Monoclinic TaZrCoSi2 from first principles

TaZrCoSi2 was modelled from HfZrCoSi2 (C2/m) by replacing Hf by Ta.

How was it computed?
r2SCAN: meta-GGA DFT (VASP), gave the structure
PBEsol: plane-wave DFT (VASP), relaxed for itself
PET-OMat-S: machine-learned potential, relaxed for itself

Computing times, on virtual CPUs of a shared AMD EPYC server
Method | k-points | One run
r2SCAN (VASP) | 8×8×4 | not given
r2SCAN (GPAW) | 8×8×4 | 4.9 min on 8 CPUs
PBEsol (VASP) | 8×8×4 | not given
MS-PBEl (VASP) | 8×8×4 | not given
LAK (VASP) | 8×8×4 | not given
PET-OMat-S | n/a | under 1 s on 1 CPU
One run is the wall time to compute the 10-atom cell from scratch, at fixed geometry with those k-points, plus any analysis of its bands, orbitals and charges, which differs between methods.

The properties listed below are for a state with no moment on Co. The density of states is a broadened average over interpolated bands, and can be 20% or more from the value at the Fermi level itself.

Where are the atoms?
The crystal is monoclinic (C2/m). Its primitive cell in extended XYZ format, in Å:
10
Lattice="4.9486 -1.8543 0.0457 4.9486 1.8543 0.0457 -4.4183 0 8.0572" pbc="T T T"
Si -0.539 0 7.557
Si 6.018 0 0.592
Si 2.067 0 5.099
Si 3.412 0 3.049
Co 2.202 0 1.011
Co 3.277 0 7.138
Zr -0.765 0 4.907
Zr 6.244 0 3.241
Ta -0.71 0 1.388
Ta 6.188 0 6.761

What does the calculation predict?
Formation energy (eV/atom): r2SCAN gives −0.753, PBEsol gives −0.837, PET-OMat-S gives −0.758
Volume per atom (Å³): r2SCAN gives 14.86, PBEsol gives 14.68, PET-OMat-S gives 15.07
Bulk modulus (GPa): PET-OMat-S gives 178
Density of states at E_F (states/eV per atom): r2SCAN gives 0.43, PBEsol gives 0.48

It has no band gap in r2SCAN, and the states at the Fermi level are mainly Co d and Ta d.

What is known of its stability?
At 0 K, PET-OMat-S finds no imaginary vibration in a supercell of 40 atoms.